Relaxed structures: Ga3P2As

In Ga3P2As, a fraction x of the Ga atoms was replaced by In. Every composition used one cell of 12 atoms with 6 of these sites, and the atoms and the lattice relaxed.

Ga3P2As (C222), relaxed in HSE06:
{"group": "C222", "cell": {"a": 5.536, "b": 16.606, "c": 5.537}, "sites": [["As", "4h", 0, 0.1663, 0.5], ["Ga", "4k", 0.25, 0.25, 0.7617], ["Ga", "8l", 0.2453, 0.4186, 0.2473], ["P", "2a", 0, 0, 0], ["P", "2c", 0, 0.5, 0.5], ["P", "4g", 0, 0.3348, 0]]}

Ga3P2As (C222), relaxed in r2SCANh:
{"group": "C222", "cell": {"a": 5.512, "b": 16.537, "c": 5.514}, "sites": [["As", "4h", 0, 0.1663, 0.5], ["Ga", "4k", 0.25, 0.25, 0.7614], ["Ga", "8l", 0.2454, 0.4185, 0.2473], ["P", "2a", 0, 0, 0], ["P", "2c", 0, 0.5, 0.5], ["P", "4g", 0, 0.3347, 0]]}

InGa2P2As (P1), relaxed in PBEsol:
12
Lattice="2.84 -8.463 -0.0074 2.8251 8.458 0.0047 -0.0026 0.004 5.6527" pbc="T T T"
P 2.895 2.718 0.088
Ga 4.24 4.209 1.342
In 4.221 -1.336 1.4
Ga 1.451 1.349 1.401
As 2.777 -5.72 2.719
As 2.95 5.642 2.829
P 2.773 0.072 2.925
Ga 1.436 -1.35 4.256
Ga 4.226 1.407 4.259
In 1.402 4.183 4.305
P 2.701 -2.791 5.645
P 0.063 0.077 5.566

InGa2P2As (P1), relaxed in r2SCAN:
12
Lattice="2.8492 -8.4868 -0.0073 2.8342 8.4818 0.0048 -0.0025 0.004 5.6688" pbc="T T T"
P 2.905 2.726 0.088
Ga 4.254 4.219 1.35
In 4.235 -1.342 1.404
Ga 1.454 1.357 1.405
As 2.786 -5.737 2.728
As 2.962 5.659 2.836
P 2.781 0.073 2.933
Ga 1.44 -1.355 4.267
Ga 4.24 1.409 4.271
In 1.408 4.197 4.314
P 0.064 0.077 5.581
P 2.706 -2.801 5.661

In2GaP2As (C2), relaxed in PBEsol:
{"group": "C2", "cell": {"a": 17.357, "b": 5.81, "c": 5.793, "beta": 90.15}, "sites": [["As", "4c", 0.1618, 0.0104, 0.5201], ["Ga", "4c", 0.0779, 0.2555, 0.7529], ["In", "4c", 0.0808, 0.7465, 0.2473], ["In", "4c", 0.2473, 0.2472, 0.2387], ["P", "2a", 0, 0.023, 0], ["P", "2b", 0, 0.4797, 0.5], ["P", "4c", 0.1604, 0.4891, 0.9822]]}

In2GaP2As (C2), relaxed in r2SCAN:
{"group": "C2", "cell": {"a": 17.42, "b": 5.834, "c": 5.814, "beta": 90.15}, "sites": [["As", "4c", 0.1617, 0.0107, 0.5197], ["Ga", "4c", 0.078, 0.2552, 0.7528], ["In", "4c", 0.0807, 0.7465, 0.2473], ["In", "4c", 0.2475, 0.2475, 0.2393], ["P", "2a", 0, 0.0236, 0], ["P", "2b", 0, 0.479, 0.5], ["P", "4c", 0.1604, 0.4888, 0.9822]]}

In2GaP2As (C2), relaxed in r2SCANh:
{"group": "C2", "cell": {"a": 17.383, "b": 5.82, "c": 5.801, "beta": 90.14}, "sites": [["As", "4c", 0.1618, 0.0106, 0.5193], ["Ga", "4c", 0.0781, 0.2551, 0.7528], ["In", "4c", 0.0807, 0.7464, 0.2473], ["In", "4c", 0.2476, 0.2476, 0.2395], ["P", "2a", 0, 0.0232, 0], ["P", "2b", 0, 0.4793, 0.5], ["P", "4c", 0.1605, 0.4889, 0.9825]]}

In5GaP4As2 (P1), relaxed in HSE06:
12
Lattice="2.9517 -8.844 -0.0069 2.9436 8.8413 0.0036 -0.0034 0.0035 5.8968" pbc="T T T"
P 0.067 0.078 0.069
P 2.883 2.842 0.073
In 4.414 4.401 1.416
In 4.399 -1.421 1.455
Ga 1.502 1.437 1.455
As 3.015 -5.98 2.867
P 2.886 0.078 2.871
As 2.94 5.899 2.979
In 1.497 -1.386 4.434
In 4.394 1.449 4.436
In 1.461 4.369 4.493
P 2.944 -2.92 5.871

In5GaP4As2 (P1), relaxed in PBEsol:
12
Lattice="2.9404 -8.8074 -0.0072 2.9315 8.8044 0.0036 -0.0036 0.0036 5.8741" pbc="T T T"
P 0.069 0.08 0.072
P 2.87 2.826 0.076
In 4.382 -1.416 1.45
Ga 1.497 1.429 1.449
In 4.395 4.384 1.408
As 3.005 -5.957 2.85
P 2.873 0.08 2.857
As 2.927 5.873 2.971
In 1.492 -1.375 4.416
In 4.376 1.443 4.419
In 1.453 4.346 4.479
P 2.932 -2.905 5.846

In5GaP4As2 (P1), relaxed in r2SCAN:
12
Lattice="2.9522 -8.8439 -0.0072 2.9438 8.8412 0.0036 -0.0035 0.0036 5.8979" pbc="T T T"
P 0.071 0.082 0.073
P 2.88 2.838 0.077
In 4.414 4.401 1.417
In 4.401 -1.421 1.456
Ga 1.502 1.437 1.455
As 3.018 -5.983 2.863
P 2.883 0.082 2.867
As 2.94 5.899 2.982
In 1.497 -1.382 4.434
In 4.395 1.45 4.436
In 1.46 4.365 4.493
P 2.944 -2.92 5.87

In3P2As (C222), relaxed in HSE06:
{"group": "C222", "cell": {"a": 5.969, "b": 17.906, "c": 5.971}, "sites": [["As", "4h", 0, 0.1663, 0.5], ["In", "4k", 0.25, 0.25, 0.7608], ["In", "8l", 0.2459, 0.4185, 0.2474], ["P", "2a", 0, 0, 0], ["P", "2c", 0, 0.5, 0.5], ["P", "4g", 0, 0.3348, 0]]}

In3P2As (C222), relaxed in r2SCANh:
{"group": "C222", "cell": {"a": 5.957, "b": 17.871, "c": 5.958}, "sites": [["As", "4h", 0, 0.1664, 0.5], ["In", "4k", 0.25, 0.25, 0.7605], ["In", "8l", 0.246, 0.4184, 0.2475], ["P", "2a", 0, 0, 0], ["P", "2c", 0, 0.5, 0.5], ["P", "4g", 0, 0.3347, 0]]}
